Relaxed structures: Ni3Cd

In Ni3Cd, the spins of the Ni atoms were started parallel, alternating in sign from one plane of Ni to the next, or absent. The atoms, the lattice and the sizes of the moments relaxed in each state.

Ni3Cd (I4/mmm), spins ferromagnetic, relaxed in PBEsol (VASP):
{"group": "I4/mmm", "cell": {"a": 3.68, "c": 14.612}, "sites": [["Cd", "4e", 0, 0, 0.375], ["Ni", "4c", 0, 0.5, 0], ["Ni", "4d", 0, 0.5, 0.25], ["Ni", "4e", 0, 0, 0.1255]]}

Ni3Cd (I4/mmm), spins alternating (100) planes, relaxed in PBEsol (VASP):
{"group": "I4/mmm", "cell": {"a": 3.678, "c": 14.623}, "sites": [["Cd", "4e", 0, 0, 0.3749], ["Ni", "4c", 0, 0.5, 0], ["Ni", "4d", 0, 0.5, 0.25], ["Ni", "4e", 0, 0, 0.1254]]}

Ni3Cd (I4/mmm), no spin, relaxed in PBEsol (VASP):
{"group": "I4/mmm", "cell": {"a": 3.669, "c": 14.683}, "sites": [["Cd", "4e", 0, 0, 0.3752], ["Ni", "4c", 0, 0.5, 0], ["Ni", "4d", 0, 0.5, 0.25], ["Ni", "4e", 0, 0, 0.1257]]}
